Relaxed structures: LaCu2Zn10

One point defect at a time was put into LaCu2Zn10: Cu vacancy; O interstitial. The perfect cell has 26 atoms. Its lattice was held, and the atoms relaxed.

LaCu2Zn10 (P-1), relaxed in r2SCAN:
{"group": "P-1", "cell": {"a": 5.01, "b": 6.774, "c": 6.781, "alpha": 82.15, "beta": 68.32, "gamma": 68.29}, "sites": [["Cu", "1b", 0, 0, 0.5], ["Cu", "1f", 0.5, 0, 0.5], ["La", "1a", 0, 0, 0], ["Zn", "1c", 0, 0.5, 0], ["Zn", "1e", 0.5, 0.5, 0], ["Zn", "2i", 0.0065, 0.3477, 0.6392], ["Zn", "2i", 0.2729, 0.2212, 0.2332], ["Zn", "2i", 0.3544, 0.652, 0.6392], ["Zn", "2i", 0.4937, 0.7786, 0.2336]]}

LaCu2Zn10 (P-1), relaxed in PBEsol:
{"group": "P-1", "cell": {"a": 4.985, "b": 6.727, "c": 6.733, "alpha": 82.12, "beta": 68.27, "gamma": 68.25}, "sites": [["Cu", "1b", 0, 0, 0.5], ["Cu", "1f", 0.5, 0, 0.5], ["La", "1a", 0, 0, 0], ["Zn", "1c", 0, 0.5, 0], ["Zn", "1e", 0.5, 0.5, 0], ["Zn", "2i", 0.0068, 0.3466, 0.6396], ["Zn", "2i", 0.2749, 0.2196, 0.2307], ["Zn", "2i", 0.3539, 0.6531, 0.6395], ["Zn", "2i", 0.4941, 0.7802, 0.2311]]}

LaCu2Zn10 (P-1), relaxed in r2SCAN+D3(BJ)-ATM:
{"group": "P-1", "cell": {"a": 4.984, "b": 6.745, "c": 6.748, "alpha": 82.16, "beta": 68.33, "gamma": 68.32}, "sites": [["Cu", "1b", 0, 0, 0.5], ["Cu", "1f", 0.5, 0, 0.5], ["La", "1a", 0, 0, 0], ["Zn", "1c", 0, 0.5, 0], ["Zn", "1e", 0.5, 0.5, 0], ["Zn", "2i", 0.0064, 0.348, 0.6393], ["Zn", "2i", 0.2731, 0.221, 0.2325], ["Zn", "2i", 0.3546, 0.6516, 0.6393], ["Zn", "2i", 0.4944, 0.7788, 0.2329]]}

A neutral Cu vacancy in LaCu2Zn10 (P-1), 26-atom cell, relaxed in r2SCAN:
25
Lattice="2.5052 0 -6.2932 -2.5052 -6.3013 0 -7.5156 0 -6.2932" pbc="T T T"
Zn -4.974 -2.264 -10.398
Zn -6.257 -6.264 -9.435
Zn -5.021 -4.024 -8.487
Zn -7.479 -2.266 -8.495
Zn -2.513 -2.275 -8.478
Zn -2.497 -4.833 -7.69
Zn -5.006 -1.462 -7.677
Zn 0.038 -1.535 -7.652
Zn -7.574 -4.762 -7.635
Cu -3.758 -3.151 -6.293
Cu -1.227 -3.172 -6.288
Cu -6.288 -3.129 -6.299
La -2.505 0 -6.293
Zn 0.058 -1.54 -4.951
Zn -7.554 -4.766 -4.935
Zn -2.509 -4.839 -4.909
Zn -5.019 -1.468 -4.897
Zn -5.003 -4.027 -4.109
Zn -0.037 -4.035 -4.091
Zn -2.494 -2.278 -4.099
Zn -1.259 -0.037 -3.151
Zn -3.758 0 -3.147
Zn 1.253 0 -3.147
Zn -2.542 -4.037 -2.188
La 0 0 0

A neutral Cu vacancy in LaCu2Zn10 (P-1), 26-atom cell, relaxed in PBEsol:
25
Lattice="2.4925 0 -6.2484 -2.4925 -6.2547 0 -7.4774 0 -6.2484" pbc="T T T"
Zn -4.962 -2.251 -10.338
Zn -6.227 -6.22 -9.366
Zn -4.998 -3.996 -8.417
Zn -7.458 -2.253 -8.418
Zn -2.495 -2.257 -8.409
Zn -2.483 -4.814 -7.626
Zn -7.539 -4.744 -7.571
Zn 0.043 -1.507 -7.586
Zn -4.983 -1.435 -7.613
Cu -6.259 -3.104 -6.255
Cu -1.218 -3.151 -6.242
Cu -3.739 -3.127 -6.248
La -2.492 0 -6.248
Zn -2.495 -4.82 -4.884
Zn -7.521 -4.748 -4.911
Zn 0.062 -1.51 -4.925
Zn -4.994 -1.441 -4.871
Zn -4.983 -3.998 -4.088
Zn -0.02 -4.002 -4.079
Zn -2.479 -2.259 -4.08
Zn -3.739 0 -3.124
Zn -1.251 -0.034 -3.131
Zn 1.246 0 -3.124
Zn -2.516 -4.004 -2.158
La 0 0 0

A neutral Cu vacancy in LaCu2Zn10 (P-1), 26-atom cell, relaxed in r2SCAN+D3(BJ)-ATM:
25
Lattice="2.4921 0 -6.2674 -2.4921 -6.2712 0 -7.4764 0 -6.2674" pbc="T T T"
Zn -4.953 -2.254 -10.355
Zn -6.224 -6.236 -9.395
Zn -4.996 -4.005 -8.453
Zn -7.447 -2.256 -8.459
Zn -2.498 -2.263 -8.445
Zn -2.483 -4.813 -7.657
Zn -7.535 -4.744 -7.602
Zn -4.981 -1.452 -7.645
Zn 0.04 -1.523 -7.618
Cu -1.215 -3.159 -6.262
Cu -6.261 -3.112 -6.272
Cu -3.738 -3.136 -6.267
La -2.492 0 -6.267
Zn -2.495 -4.819 -4.89
Zn -7.516 -4.748 -4.916
Zn -4.993 -1.458 -4.877
Zn 0.059 -1.527 -4.932
Zn -4.979 -4.008 -4.09
Zn -0.029 -4.015 -4.076
Zn -2.48 -2.266 -4.082
Zn -3.738 0 -3.134
Zn -1.252 -0.035 -3.14
Zn 1.246 0 -3.134
Zn -2.523 -4.017 -2.18
La 0 0 0

A neutral O interstitial in LaCu2Zn10 (P-1), 26-atom cell, relaxed in r2SCAN:
27
Lattice="2.5052 0 -6.2932 -2.5052 -6.3013 0 -7.5156 0 -6.2932" pbc="T T T"
Cu -6.262 -3.205 -12.535
Zn -4.936 -2.286 -10.393
Zn -6.26 -0.032 -9.388
Zn -3.741 0 -9.44
Zn -5.051 -4.015 -8.487
Zn -2.459 -2.209 -8.512
Zn -7.524 -2.315 -8.412
Zn -2.497 -4.715 -7.82
Zn 0.027 -1.561 -7.784
Zn -5.001 -1.45 -7.685
Zn -7.506 -4.884 -7.646
La -4.906 -6.274 -6.324
Cu -6.246 -3.151 -6.293
Cu -1.236 -3.151 -6.293
Cu -3.726 -3.097 -6.345
O 0.016 0 -6.293
La 2.434 -0.027 -6.263
Zn -7.492 -4.851 -4.901
Zn -4.987 -1.417 -4.941
Zn -2.499 -4.74 -4.803
Zn 0.025 -1.586 -4.767
Zn -4.969 -3.987 -4.174
Zn -2.531 -2.231 -4.155
Zn -0.013 -4.092 -4.075
Zn -6.233 -6.269 -3.198
Zn -1.236 0 -3.147
Zn -2.446 -4.07 -2.139

A neutral O interstitial in LaCu2Zn10 (P-1), 26-atom cell, relaxed in PBEsol:
27
Lattice="2.4925 0 -6.2484 -2.4925 -6.2547 0 -7.4774 0 -6.2484" pbc="T T T"
Cu -6.228 -3.182 -12.451
Zn -7.477 -4.07 -10.3
Zn -4.912 -2.268 -10.326
Zn -3.722 0 -9.373
Zn -6.227 -0.032 -9.328
Zn -5.025 -3.987 -8.419
Zn -7.475 -2.296 -8.351
Zn -2.46 -2.185 -8.445
Zn -2.485 -4.676 -7.767
Zn 0.027 -1.556 -7.735
Zn -7.466 -4.866 -7.58
Zn -4.976 -1.42 -7.616
La -4.874 -6.228 -6.277
Cu -3.709 -3.073 -6.294
Cu -6.215 -3.127 -6.248
Cu -1.23 -3.127 -6.248
O 0.017 0 -6.248
La 2.415 -0.027 -6.22
Zn -7.453 -4.835 -4.881
Zn -4.964 -1.389 -4.916
Zn -2.486 -4.699 -4.762
Zn 0.025 -1.579 -4.73
Zn -4.955 -3.959 -4.146
Zn -2.52 -2.205 -4.127
Zn -6.202 -6.223 -3.169
Zn -1.23 0 -3.124
Zn -2.432 -4.049 -2.122

A neutral O interstitial in LaCu2Zn10 (P-1), 26-atom cell, relaxed in r2SCAN+D3(BJ)-ATM:
27
Lattice="2.4921 0 -6.2674 -2.4921 -6.2712 0 -7.4764 0 -6.2674" pbc="T T T"
Cu -6.228 -3.188 -12.485
Zn -4.912 -2.274 -10.348
Zn -6.227 -0.031 -9.351
Zn -3.722 0 -9.401
Zn -5.024 -3.997 -8.454
Zn -2.45 -2.199 -8.478
Zn -7.482 -2.301 -8.382
Zn -2.484 -4.695 -7.787
Zn 0.027 -1.553 -7.753
Zn -4.975 -1.441 -7.653
Zn -7.466 -4.862 -7.615
La -4.888 -6.245 -6.297
Cu -6.214 -3.136 -6.267
Cu -3.708 -3.083 -6.317
Cu -1.23 -3.136 -6.267
O 0.016 0 -6.267
La 2.429 -0.026 -6.238
Zn -7.453 -4.83 -4.881
Zn -4.962 -1.409 -4.919
Zn -2.486 -4.719 -4.782
Zn 0.025 -1.576 -4.748
Zn -4.946 -3.97 -4.153
Zn -0.01 -4.072 -4.057
Zn -2.517 -2.221 -4.133
Zn -6.201 -6.24 -3.183
Zn -1.23 0 -3.134
Zn -2.434 -4.051 -2.134
